Hexagonal RbTiBr3 from first principles

The starting structure is Materials Project mp-569807.

How was it computed?
The geometry is from PBEsol (VASP, 450 eV cutoff) under symmetry constraints. Values from the machine-learned potential PET-OMat-S follow a separate relaxation.

Computing times, on virtual CPUs of a shared AMD EPYC server
Method | k-points | One run
PBEsol (VASP) | 5×5×5 | not given
r2SCAN (VASP) | 5×5×5 | not given
OFR2 (VASP) | 5×5×5 | not given
HSE06 (VASP) | 3×3×3 | not given
PET-OMat-S | n/a | under 1 s on 1 CPU
PBEsol+DMFT (w2dynamics) | 6×6×6 | 8.3 min on 8 CPUs
One run is the wall time to compute the 10-atom cell from scratch, at fixed geometry with those k-points, plus any analysis of its bands, orbitals and charges, which differs between methods. DMFT's k-points and times are for primitive cells, which can have fewer atoms, and one run covers its bands and all the iterations of its loop.

A machine-learned potential finds that this structure, once disturbed, distorts and gains at least 15 meV per atom. PBEsol often misses the gap of magnetic compounds like this one. The formation energy's elemental references include the Br2 molecule. Bulk RbTiBr3 was computed with parallel spins. At its relaxed geometry under PBEsol, one antiparallel start ends about 50 meV per magnetic atom higher, and no other order was tried. A review of the runs doubts the spin moment per atom from HSE06 (VASP), r2SCAN (VASP) and OFR2 (VASP), as the k-mesh, or the interpolation on it, may be too coarse.

Where are the atoms?
The crystal is hexagonal (P63/mmc). Its primitive cell in extended XYZ format, in Å:
10
Lattice="0 -6.5489 3.781 0 6.5489 3.781 -5.7758 0 0" pbc="T T T"
Ti -2.888 0 0
Ti 0 0 0
Br -4.332 -1.099 5.658
Br -1.444 1.099 1.904
Br -1.444 4.35 3.781
Br -4.332 -4.35 3.781
Br -4.332 -1.099 1.904
Br -1.444 1.099 5.658
Rb -4.332 2.183 3.781
Rb -1.444 -2.183 3.781

What is known of its stability?
At 0 K, PET-OMat-S finds it unstable, with imaginary vibration at the zone centre (down to 143i cm⁻¹).

What does the calculation predict?
Method | Formation energy (eV/atom) | Spin moment per atom (μB) | Volume per atom (Å³) | Bulk modulus (GPa)
PBEsol | −1.512 | 0.28 | 28.60 | n/a
PET-OMat-S | −1.494 | n/a | 31.51 | 14

It has no band gap in PBEsol, and the states at the Fermi level are mainly Ti d. Dynamical mean-field theory (PBEsol+DMFT in w2dynamics; U = 4.6 eV and J = 0.57 eV on Ti d; a static U of 3 eV on Br p) describes the paramagnet at 600 K. Such results depend on U and J, and some true Mott insulators stay metals. The paramagnet is a metal whose quasiparticles are damped, so its mass enhancement is rough. It has a mass enhancement of 4.1 and unscreened d moments of up to 1.5 μB.

What has been measured?
The measured lattice constant a is 7.527 Å (quoted by Materials Cloud TopoMat, n.d.), while PBEsol gives 7.562 Å. The measured lattice constant c is 6.316 Å (quoted by Materials Cloud TopoMat, n.d.), while PBEsol gives 5.776 Å. The measured volume per atom is 30.99 Å³ (quoted by Materials Cloud TopoMat, n.d.), while PBEsol gives 28.60 Å³.